Relaxed structures: NbPd3

One point defect at a time was put into NbPd3: Nb vacancy; Pd vacancy (site 1 of 2); Nb-on-Pd antisite (site 2 of 2). The perfect cell has 36 atoms. Its lattice was held, and the atoms relaxed.

A neutral Nb vacancy in NbPd3 (I4/mmm), 36-atom cell, relaxed in PBEsol (VASP):
{"group": "I4/mmm", "cell": {"a": 11.629, "c": 7.959}, "sites": [["Nb", "8h", 0.1687, 0.1687, 0.5], ["Nb", "8i", 0, 0.3307, 0], ["Pd", "2b", 0, 0, 0.5], ["Pd", "4d", 0, 0.5, 0.25], ["Pd", "8h", 0.1639, 0.1639, 0], ["Pd", "8j", 0, 0.3345, 0.5], ["Pd", "16k", 0.1668, 0.3332, 0.25], ["Pd", "16n", 0, 0.1665, 0.2548]]}

A neutral Pd vacancy (site 1 of 2) in NbPd3 (I4/mmm), 36-atom cell, relaxed in PBEsol (VASP):
{"group": "I4/mmm", "cell": {"a": 11.629, "c": 7.959}, "sites": [["Nb", "2a", 0, 0, 0], ["Nb", "8h", 0.1646, 0.1646, 0.5], ["Nb", "8i", 0, 0.3326, 0], ["Pd", "4d", 0, 0.5, 0.25], ["Pd", "8h", 0.1674, 0.1674, 0], ["Pd", "8j", 0, 0.3331, 0.5], ["Pd", "16k", 0.1667, 0.3333, 0.25], ["Pd", "16n", 0, 0.164, 0.2541]]}

A neutral Nb-on-Pd antisite (site 2 of 2) in NbPd3 (I4/mmm), 36-atom cell, relaxed in PBEsol (VASP):
{"group": "I-4m2", "cell": {"a": 11.629, "c": 7.959}, "sites": [["Nb", "2a", 0, 0, 0], ["Nb", "2c", 0, 0.5, 0.25], ["Nb", "8h", 0.1666, 0.3334, 0.75], ["Nb", "8i", 0, 0.1717, 0.2568], ["Pd", "2b", 0, 0, 0.5], ["Pd", "2d", 0, 0.5, 0.75], ["Pd", "8g", 0.1667, 0.1667, 0.5], ["Pd", "8g", 0.1673, 0.1673, 0], ["Pd", "8h", 0.1666, 0.3334, 0.25], ["Pd", "8i", 0, 0.1642, 0.7551], ["Pd", "8i", 0, 0.3331, 0.5022], ["Pd", "8i", 0, 0.3341, 0.001]]}
